Relaxed structures: MnNi3F8

Biaxial strain was applied to MnNi3F8 in the (001) plane. Positive strain is tensile. Indices refer to the conventional cell of the ordered crystal (P2/m). On the tetragonal axes of the simpler crystal in which Mn and Ni aren't told apart, (001) is of the type {100}. The atoms and the rest of the lattice relaxed, so that the only stress is the imposed one.

MnNi3F8 (P2/m), -0.8% biaxial strain in the (001) plane, spin-polarized, relaxed in PBEsol (VASP):
{"group": "P2/m", "cell": {"a": 4.648, "b": 3.066, "c": 9.471, "beta": 90.3}, "sites": [["F", "2m", 0.2881, 0, 0.6026], ["F", "2m", 0.3034, 0, 0.0951], ["F", "2n", 0.1991, 0.5, 0.8509], ["F", "2n", 0.2001, 0.5, 0.3416], ["Mn", "1h", 0.5, 0.5, 0.5], ["Ni", "1e", 0.5, 0.5, 0], ["Ni", "2m", 0.0017, 0, 0.2424]]}

MnNi3F8 (P2/m), -1.6% biaxial strain in the (001) plane, spin-polarized, relaxed in PBEsol (VASP):
{"group": "P2/m", "cell": {"a": 4.61, "b": 3.041, "c": 9.579, "beta": 90.31}, "sites": [["F", "2m", 0.2825, 0, 0.6007], ["F", "2m", 0.2976, 0, 0.0929], ["F", "2n", 0.2046, 0.5, 0.8488], ["F", "2n", 0.2055, 0.5, 0.3399], ["Mn", "1h", 0.5, 0.5, 0.5], ["Ni", "1e", 0.5, 0.5, 0], ["Ni", "2m", 0.0017, 0, 0.2425]]}

MnNi3F8 (P2/m), -2.4% biaxial strain in the (001) plane, spin-polarized, relaxed in PBEsol (VASP):
{"group": "P2/m", "cell": {"a": 4.573, "b": 3.016, "c": 9.681, "beta": 90.31}, "sites": [["F", "2m", 0.2775, 0, 0.5992], ["F", "2m", 0.2925, 0, 0.0913], ["F", "2n", 0.2096, 0.5, 0.8471], ["F", "2n", 0.2106, 0.5, 0.3384], ["Mn", "1h", 0.5, 0.5, 0.5], ["Ni", "1e", 0.5, 0.5, 0], ["Ni", "2m", 0.0019, 0, 0.2426]]}

MnNi3F8 (P2/m), -2.4% biaxial strain in the (001) plane, other dimensions held, spin-polarized, relaxed in PBEsol (VASP):
{"group": "P2/m", "cell": {"a": 4.573, "b": 3.016, "c": 9.361, "beta": 90.27}, "sites": [["F", "2m", 0.2679, 0, 0.594], ["F", "2m", 0.2834, 0, 0.0863], ["F", "2n", 0.2192, 0.5, 0.3341], ["F", "2n", 0.2195, 0.5, 0.8417], ["Mn", "1h", 0.5, 0.5, 0.5], ["Ni", "1e", 0.5, 0.5, 0], ["Ni", "2m", 0.0017, 0, 0.2426]]}
